Relaxed structures: Zr2PtNiGe4

In Zr2PtNiGe4, one Ge atom in 16 (next to 2 Ni and 1 Pt) was replaced by Ga or Sb. All runs used one cell of 32 atoms, in which the atoms and the lattice relaxed.

Ga substituting for Ge (next to 2 Ni and 1 Pt) in Zr2PtNiGe4 (Pm), 1 in 16, relaxed in PBEsol:
32
Lattice="-6.3457 0 -5.602 6.3901 0 -5.6423 0.0222 -7.5897 -5.6222" pbc="T T T"
Ge -1.537 -5.707 -13.271
Zr 0.222 -3.788 -12.559
Ge 2.158 -5.686 -11.68
Ge -4.201 -5.706 -11.638
Ge -2.09 -3.807 -10.613
Zr -0.103 -5.688 -10.023
Zr -0.109 -1.901 -10.003
Ni -3.201 -5.659 -9.471
Ni 3.201 -5.69 -9.528
Ni -3.167 -1.899 -9.507
Ni 3.167 -1.931 -9.491
Ge 1.692 0 -9.359
Ge -4.695 -3.782 -9.324
Ge 1.672 -3.808 -9.344
Ge -1.56 -5.689 -7.686
Ge 4.808 -1.901 -7.706
Ge -1.559 -1.883 -7.649
Pt -3.172 -3.788 -7.314
Pt 3.196 -3.802 -7.334
Pt -3.2 0 -7.35
Pt 3.203 0 -7.34
Zr 0.199 -3.802 -6.937
Zr 0.21 0 -6.931
Ge 2.136 -1.904 -6.058
Ge -4.224 -1.884 -6.016
Ge -2.112 -3.783 -4.991
Ga -2.132 0 -4.99
Ge 4.259 0 -5.014
Zr -0.132 -5.689 -4.381
Zr -0.125 -1.901 -4.401
Ge 1.65 0 -3.749
Zr 0.177 0 -1.318

Ga substituting for Ge (next to 2 Ni and 1 Pt) in Zr2PtNiGe4 (Pm), 1 in 16, relaxed in r2SCAN:
32
Lattice="-6.3141 0 -5.7789 6.3595 0 -5.8219 0.0227 -7.6068 -5.8004" pbc="T T T"
Ge -1.546 -5.719 -13.764
Zr 0.194 -3.795 -12.947
Ge -4.169 -5.715 -11.984
Ge 2.15 -5.699 -12.024
Ge -2.088 -3.81 -10.99
Zr -0.084 -5.705 -10.325
Zr -0.082 -1.906 -10.305
Ni 3.193 -5.706 -9.877
Ni -3.144 -1.9 -9.856
Ni -3.174 -5.662 -9.815
Ni 3.163 -1.944 -9.836
Ge -4.649 -3.784 -9.551
Ge 1.687 -3.823 -9.573
Ge 1.718 0 -9.598
Ge -1.569 -5.708 -7.999
Ge -1.568 -1.888 -7.964
Ge 4.768 -1.899 -8.021
Pt -3.162 -3.804 -7.506
Pt 3.174 -3.803 -7.528
Pt -3.193 0 -7.541
Pt 3.177 0 -7.526
Zr 0.171 -3.812 -7.146
Zr 0.185 0 -7.146
Ge -4.192 -1.892 -6.183
Ge 2.127 -1.907 -6.224
Ge -2.111 -3.797 -5.189
Ga -2.14 0 -5.184
Ge 4.232 0 -5.211
Zr -0.105 -5.701 -4.504
Zr -0.107 -1.902 -4.525
Ge 1.672 0 -3.807
Zr 0.156 0 -1.348

Sb substituting for Ge (next to 2 Ni and 1 Pt) in Zr2PtNiGe4 (Pm), 1 in 16, relaxed in PBEsol:
32
Lattice="-6.3872 0 -5.7093 6.4185 0 -5.7357 0.0156 -7.5601 -5.7225" pbc="T T T"
Ge -1.603 -5.684 -13.633
Zr 0.152 -3.804 -12.8
Ge 2.115 -5.657 -11.872
Ge -2.085 -3.776 -10.808
Zr -0.084 -1.887 -10.183
Zr -0.033 -5.618 -10.111
Ni 3.208 -5.671 -9.73
Ni -3.229 -5.636 -9.69
Ni -3.195 -1.889 -9.717
Ni 3.174 -1.924 -9.703
Ge -4.668 -3.794 -9.425
Ge 1.734 -3.766 -9.439
Ge 1.7 0 -9.449
Ge -1.619 -1.876 -7.911
Ge 4.789 -1.889 -7.859
Ge -1.614 -5.671 -7.846
Pt -3.259 0 -7.45
Pt -3.196 -3.772 -7.396
Pt 3.207 -3.788 -7.41
Pt 3.179 0 -7.407
Zr 0.136 -3.757 -7.078
Zr 0.186 0 -7.11
Ge 2.073 -5.648 -6.169
Ge -4.329 -1.912 -6.156
Ge 2.099 -1.903 -6.149
Ge -2.101 -3.784 -5.086
Sb -2.048 0 -5.088
Ge 4.301 0 -5.112
Zr -0.099 -5.673 -4.461
Zr -0.049 -1.942 -4.389
Ge 1.709 0 -3.782
Zr 0.138 0 -1.371
